In4PBiSb2 (Amm2)

This crystal was built from In4PAsSb2 (Amm2; itself made from InAs by substitution) by replacing As by Bi.

How was it computed?
We optimised the atoms and lattice with plane-wave r2SCAN in our DFT code, keeping the symmetry. For comparison we relaxed it with PBEsol (our DFT code), the machine-learned potential PET-MAD-S 1.6 and TM (VASP).

Computing times, on virtual CPUs of a shared AMD EPYC server
Method | k-points | One run
r2SCAN (our DFT code) | 9×6×6 | 2.7 min on 1 CPU
r2SCAN (VASP) | 9×6×6 | not given
PBEsol (our DFT code) | 9×6×6 | 1.7 min on 1 CPU
TM (VASP) | 9×6×6 | not given
r2SCAN+SOC (our DFT code) | 9×6×6 | 78 s on 4 CPUs
HSE06 (our DFT code) | 9×6×6 | 67 s on 12 CPUs
HISS (our DFT code) | 9×6×6 | 80 s on 12 CPUs
PET-MAD-S 1.6 | n/a | under 1 s on 1 CPU
One run is the wall time to compute the 8-atom cell from scratch, at fixed geometry with those k-points, plus any analysis of its bands, orbitals and charges, which differs between methods.

The formation energy's elemental references include orthorhombic P. TM is Tao and Mo's meta-GGA, which comes from an expansion of the density matrix.

Where are the atoms?
The crystal is orthorhombic (Amm2). Its primitive cell in JSON:
{"lattice_angstrom": [[4.5487, 0.0, 0.0], [0.0, 4.5689, 6.4416], [0.0, -4.5689, 6.4416]], "species": ["P", "Bi", "In", "In", "In", "In", "Sb", "Sb"], "fractional": [[0.5, 0.501, 0.501], [0.5, 0.9967, 0.9967], [0.5, 0.6103, 0.1497], [0.0, 0.6132, 0.6132], [0.0, 0.1284, 0.1284], [0.5, 0.1497, 0.6103], [0.0, 0.5015, 0.9992], [0.0, 0.9992, 0.5015]]}

What does the calculation predict?
Property | r2SCAN | PBEsol | PET-MAD-S 1.6 | TM
Formation energy (eV/atom) | −0.182 | −0.026 | −0.182 | 0.030
Volume per atom (Å³) | 33.47 | 32.92 | 33.27 | 32.78
Bulk modulus (GPa) | n/a | 44 | 44 | n/a
Shear modulus (GPa) | n/a | 19 | 20 | n/a
Debye temperature from elasticity (K) | n/a | 187 | 191 | n/a
Highest TO phonon at Γ (cm⁻¹) | 273 | 271 | 273 | n/a

It has no band gap in r2SCAN.

What is known of its stability?
At 0 K, r2SCAN finds no imaginary vibration at the zone centre.